Computed properties of Rb4Ag2PAs (Amm2)

Rb4Ag2PAs was derived from Cs4Ag2PAs (Amm2) by replacing Cs by Rb.

Method
We optimised the atoms and lattice with plane-wave HSE06 in VASP, keeping the symmetry. We then ran Hartree-Fock (VASP) on the result. For comparison we relaxed it with r2SCAN (VASP) and the machine-learned potential MACE-MPA-0.

Computing times, on virtual CPUs of a shared AMD EPYC server
Method | k-points | One run
HSE06 (VASP) | 3×3×3 | 5.1 min on 12 CPUs
r2SCAN (VASP) | 4×4×4 | 4 min on 1 CPU
Hartree-Fock (VASP) | 2×2×2 | 5.4 min on 2 CPUs
MACE-MPA-0 | n/a | under 1 s on 1 CPU
One run is the wall time to compute the 8-atom cell from scratch, at fixed geometry with those k-points, plus any analysis of its bands, orbitals and charges, which differs between methods. Semilocal runs correct the energies, forces and stresses of HSE06 (VASP) for a coarse k-mesh, and a single run's time leaves them out.

The formation energy's elemental references include orthorhombic P. Hartree-Fock is exact exchange with no correlation, and so no screening. Hartree-Fock typically makes a semiconductor's gap 5.9 eV too wide. The HSE06 k-mesh is coarse, which can put its gap about 0.05 eV off.

Properties
Band gap (eV): HSE06 gives 1.74, r2SCAN gives 1.45, Hartree-Fock gives 6.78
Formation energy (eV/atom): HSE06 gives −0.374, r2SCAN gives −0.445, MACE-MPA-0 gives −0.332
Volume per atom (Å³): HSE06 gives 32.87, r2SCAN gives 32.21, MACE-MPA-0 gives 32.99
Bulk modulus (GPa): MACE-MPA-0 gives 20

In HSE06 the gap is direct; the valence edge is mainly As p, P p and Ag d.

Stability
At 0 K, MACE-MPA-0 finds no imaginary vibration in a supercell of 64 atoms.

Structure
data_Rb4Ag2PAs
_symmetry_space_group_name_H-M 'Amm2'
_symmetry_Int_Tables_number 38
_cell_length_a 6.26
_cell_length_b 10.483
_cell_length_c 8.014
_cell_angle_alpha 90
_cell_angle_beta 90
_cell_angle_gamma 90
loop_
_atom_site_label
_atom_site_fract_x
_atom_site_fract_y
_atom_site_fract_z
P1 0.5 0 0.894
As1 0 0 0.4077
Ag1 0.2543 0 0.6561
Rb1 0 0.1691 0.007
Rb2 0.5 0.1713 0.2901